Computed properties of ScAu5 (F-43m)

This crystal was built from ScCu5 (F-43m) by replacing Cu by Au.

Structure relaxed by r2SCAN in our DFT code. Relaxed separately: the hybrid HSE06 (our DFT code), PBEsol (our DFT code) and the machine-learned potential SevenNet-0.

Computing times, on virtual CPUs of a shared AMD EPYC server
Method | k-points | One run
r2SCAN (our DFT code) | 10×10×10 | 45 s on 1 CPU
PBEsol (our DFT code) | 10×10×10 | 28 s on 1 CPU
SCAN (VASP) | 10×10×10 | not given
HSE06 (our DFT code) | 8×8×8 | 43 s on 8 CPUs
SevenNet-0 | n/a | under 1 s on 1 CPU
One run is the wall time to compute the 6-atom cell from scratch, at fixed geometry with those k-points, plus any analysis of its bands, orbitals and charges, which differs between methods.

A machine-learned potential finds that this structure, once disturbed, distorts and gains at least 93 meV per atom. HSE06 tends to make a metal's bands too wide and its moments too large, so a GGA is often nearer to measurement. The density of states is a broadened average over interpolated bands, and can be 20% or more from the value at the Fermi level itself. A review of the runs doubts the density of states from HSE06 (our DFT code), as the k-mesh, or the interpolation on it, may be too coarse.

Property | Method and value
Formation energy (eV/atom) | r2SCAN gives −0.298, HSE06 gives −0.286, PBEsol gives −0.292, SevenNet-0 gives −0.323
Volume per atom (Å³) | r2SCAN gives 18.78, HSE06 gives 18.84, PBEsol gives 18.31, SevenNet-0 gives 19.28
Bulk modulus (GPa) | HSE06 gives 133, PBEsol gives 150
Density of states at E_F (states/eV per atom) | r2SCAN gives 0.56, HSE06 gives 0.52, PBEsol gives 0.55
Shear modulus (GPa) | PBEsol gives 39
Debye temperature from elasticity (K) | PBEsol gives 202
Highest phonon at Γ (cm⁻¹) | r2SCAN gives 245, HSE06 gives 244, PBEsol gives 254, SevenNet-0 gives 236

It has no band gap in r2SCAN. It has none in HSE06 either.

At 0 K, r2SCAN finds it unstable, with imaginary vibration at the zone centre (down to 41i cm⁻¹).

The crystal is cubic, F-43m (No. 216), with a = 7.667 Å. Its sites are Sc 4a (0, 0, 0); Au 4c (1/4, 1/4, 1/4), 16e (0.125, 0.125, 0.625).